Relaxed structures: Cu2NiSn

Biaxial strain was applied to Cu2NiSn in the (001) plane. Positive strain is tensile. Indices refer to the conventional cell of the ordered crystal (Cmcm). On the hexagonal axes of the simpler crystal in which Ni and Cu aren't told apart, (001) is of the type {0001}. The atoms and the rest of the lattice relaxed, so that the only stress is the imposed one.

Cu2NiSn (Cmcm), relaxed in LDA (VASP):
{"group": "Cmcm", "cell": {"a": 5.238, "b": 9.366, "c": 4.211}, "sites": [["Cu", "8g", 0.2353, 0.0735, 0.75], ["Ni", "4c", 0, 0.1652, 0.25], ["Sn", "4c", 0, 0.327, 0.75]]}

Cu2NiSn (Cmcm), relaxed in PBEsol (SIESTA):
{"group": "Cmcm", "cell": {"a": 5.318, "b": 9.518, "c": 4.255}, "sites": [["Cu", "8g", 0.2334, 0.0727, 0.75], ["Ni", "4c", 0, 0.1643, 0.25], ["Sn", "4c", 0, 0.327, 0.75]]}

Cu2NiSn (Cmcm), -1% biaxial strain in the (001) plane, relaxed in PBE (GPAW):
{"group": "Cmcm", "cell": {"a": 5.315, "b": 9.523, "c": 4.371}, "sites": [["Cu", "8g", 0.2374, 0.0737, 0.75], ["Ni", "4c", 0, 0.1675, 0.25], ["Sn", "4c", 0, 0.3264, 0.75]]}

Cu2NiSn (Cmcm), -1% biaxial strain in the (001) plane, relaxed in LDA (VASP):
{"group": "Cmcm", "cell": {"a": 5.185, "b": 9.273, "c": 4.253}, "sites": [["Cu", "8g", 0.2367, 0.0736, 0.75], ["Ni", "4c", 0, 0.1663, 0.25], ["Sn", "4c", 0, 0.3268, 0.75]]}

Cu2NiSn (Cmcm), -1% biaxial strain in the (001) plane, relaxed in PBEsol (SIESTA):
{"group": "Cmcm", "cell": {"a": 5.264, "b": 9.43, "c": 4.287}, "sites": [["Cu", "8g", 0.2347, 0.0728, 0.75], ["Ni", "4c", 0, 0.1648, 0.25], ["Sn", "4c", 0, 0.3267, 0.75]]}

Cu2NiSn (Cmcm), -0.5% biaxial strain in the (001) plane, relaxed in PBE (GPAW):
{"group": "Cmcm", "cell": {"a": 5.342, "b": 9.571, "c": 4.351}, "sites": [["Cu", "8g", 0.2368, 0.0736, 0.75], ["Ni", "4c", 0, 0.167, 0.25], ["Sn", "4c", 0, 0.3265, 0.75]]}

Cu2NiSn (Cmcm), -0.5% biaxial strain in the (001) plane, relaxed in LDA (VASP):
{"group": "Cmcm", "cell": {"a": 5.211, "b": 9.319, "c": 4.232}, "sites": [["Cu", "8g", 0.236, 0.0735, 0.75], ["Ni", "4c", 0, 0.1657, 0.25], ["Sn", "4c", 0, 0.3269, 0.75]]}

Cu2NiSn (Cmcm), -0.5% biaxial strain in the (001) plane, relaxed in PBEsol (SIESTA):
{"group": "Cmcm", "cell": {"a": 5.291, "b": 9.477, "c": 4.27}, "sites": [["Cu", "8g", 0.2343, 0.0726, 0.75], ["Ni", "4c", 0, 0.1642, 0.25], ["Sn", "4c", 0, 0.3266, 0.75]]}

Cu2NiSn (Cmcm), +0.5% biaxial strain in the (001) plane, relaxed in PBE (GPAW):
{"group": "Cmcm", "cell": {"a": 5.396, "b": 9.667, "c": 4.311}, "sites": [["Cu", "8g", 0.2354, 0.0736, 0.75], ["Ni", "4c", 0, 0.1661, 0.25], ["Sn", "4c", 0, 0.3266, 0.75]]}

Cu2NiSn (Cmcm), +0.5% biaxial strain in the (001) plane, relaxed in LDA (VASP):
{"group": "Cmcm", "cell": {"a": 5.263, "b": 9.413, "c": 4.191}, "sites": [["Cu", "8g", 0.2346, 0.0734, 0.75], ["Ni", "4c", 0, 0.1647, 0.25], ["Sn", "4c", 0, 0.3271, 0.75]]}

Cu2NiSn (Cmcm), +0.5% biaxial strain in the (001) plane, relaxed in PBEsol (SIESTA):
{"group": "Cmcm", "cell": {"a": 5.344, "b": 9.573, "c": 4.235}, "sites": [["Cu", "8g", 0.2325, 0.0728, 0.75], ["Ni", "4c", 0, 0.1644, 0.25], ["Sn", "4c", 0, 0.3273, 0.75]]}

Cu2NiSn (Cmcm), +1% biaxial strain in the (001) plane, relaxed in PBE (GPAW):
{"group": "Cmcm", "cell": {"a": 5.423, "b": 9.715, "c": 4.291}, "sites": [["Cu", "8g", 0.2348, 0.0735, 0.75], ["Ni", "4c", 0, 0.1656, 0.25], ["Sn", "4c", 0, 0.3267, 0.75]]}

Cu2NiSn (Cmcm), +1% biaxial strain in the (001) plane, relaxed in LDA (VASP):
{"group": "Cmcm", "cell": {"a": 5.29, "b": 9.46, "c": 4.171}, "sites": [["Cu", "8g", 0.2338, 0.0733, 0.75], ["Ni", "4c", 0, 0.1643, 0.25], ["Sn", "4c", 0, 0.3272, 0.75]]}

Cu2NiSn (Cmcm), +1% biaxial strain in the (001) plane, relaxed in PBEsol (SIESTA):
{"group": "Cmcm", "cell": {"a": 5.371, "b": 9.62, "c": 4.218}, "sites": [["Cu", "8g", 0.2319, 0.0726, 0.75], ["Ni", "4c", 0, 0.1636, 0.25], ["Sn", "4c", 0, 0.3273, 0.75]]}

Cu2NiSn (Cmcm), +1% biaxial strain in the (001) plane, other dimensions held, relaxed in PBE (GPAW):
{"group": "Cmcm", "cell": {"a": 5.423, "b": 9.715, "c": 4.33}, "sites": [["Cu", "8g", 0.2349, 0.0734, 0.75], ["Ni", "4c", 0, 0.166, 0.25], ["Sn", "4c", 0, 0.3265, 0.75]]}

Cu2NiSn (Cmcm), +1% biaxial strain in the (001) plane, other dimensions held, relaxed in LDA (VASP):
{"group": "Cmcm", "cell": {"a": 5.29, "b": 9.46, "c": 4.211}, "sites": [["Cu", "8g", 0.234, 0.0731, 0.75], ["Ni", "4c", 0, 0.1646, 0.25], ["Sn", "4c", 0, 0.327, 0.75]]}

Cu2NiSn (Cmcm), +1% biaxial strain in the (001) plane, other dimensions held, relaxed in PBEsol (SIESTA):
{"group": "Cmcm", "cell": {"a": 5.371, "b": 9.62, "c": 4.252}, "sites": [["Cu", "8g", 0.2319, 0.0725, 0.75], ["Ni", "4c", 0, 0.1637, 0.25], ["Sn", "4c", 0, 0.327, 0.75]]}
